Orthorhombic LaLuInF7 from first principles

LaLuInF7 was derived from Sc2InF7 (Cmmm) by replacing 50% of the Sc by Lu in an ordered pattern, then replacing Sc by La.

How was it computed?
Structure relaxed by r2SCAN in our DFT code. Also run on that structure: the hybrid HSE06 (VASP). Relaxed separately: PBEsol (our DFT code).

Computing times, on virtual CPUs of a shared Intel Xeon server
Method | k-points | One run
r2SCAN (our DFT code) | 5×5×7 | 3.6 min on 2 CPUs
PBEsol (our DFT code) | 5×5×7 | 2.2 min on 1 CPU
r2SCAN+rVV10 (our DFT code) | 5×5×7 | 2.1 min on 1 CPU
HISS (our DFT code) | 3×3×4 | 5 min on 1 CPU
HSE06 (VASP) | 3×3×4 | not given
HSE06+BSE (VASP) | 4×4×5 | not given
One run is the wall time to compute the 10-atom cell from scratch, at fixed geometry with those k-points, plus any analysis of its bands, orbitals and charges, which differs between methods. The time of a method with +BSE in its name includes its semilocal bands and screening, but not the run whose gap it borrows.

A machine-learned potential finds that this structure, once disturbed, distorts and gains at least 14 meV per atom.

Where are the atoms?
data_LaLuInF7
_symmetry_space_group_name_H-M 'Amm2'
_symmetry_Int_Tables_number 38
_cell_length_a 4.379
_cell_length_b 7.194
_cell_length_c 11.6
_cell_angle_alpha 90
_cell_angle_beta 90
_cell_angle_gamma 90
loop_
_atom_site_label
_atom_site_fract_x
_atom_site_fract_y
_atom_site_fract_z
F1 0 0 0.9873
F2 0.5 0 0.7979
F3 0.5 0 0.248
F4 0 0.322 0.1456
F5 0 0.2027 0.3547
Lu1 0 0 0.8011
La1 0 0 0.1866
In1 0.5 0 0.4786

La has 7 F at 2.30 to 2.44 Å; Lu has 7 F at 2.16 to 2.23 Å.

What is known of its stability?
At 0 K, r2SCAN finds it unstable, with imaginary vibration at the zone centre (down to 66i cm⁻¹).

What does the calculation predict?
Property | r2SCAN | HSE06 | PBEsol
Band gap (eV) | 4.33 | 5.07 | 4.15
Formation energy (eV/atom) | −3.809 | n/a | −3.521
Volume per atom (Å³) | 18.27 | n/a | 18.02
Harmonic-mean electron mass (m_e) | 1.083 | n/a | 1.062
Harmonic-mean hole mass (m_e) | n/a | n/a | 4.69
Long-wavelength refractive index | 1.59 | n/a | 1.63

In r2SCAN the gap is indirect; the valence edge is mainly In s and F p.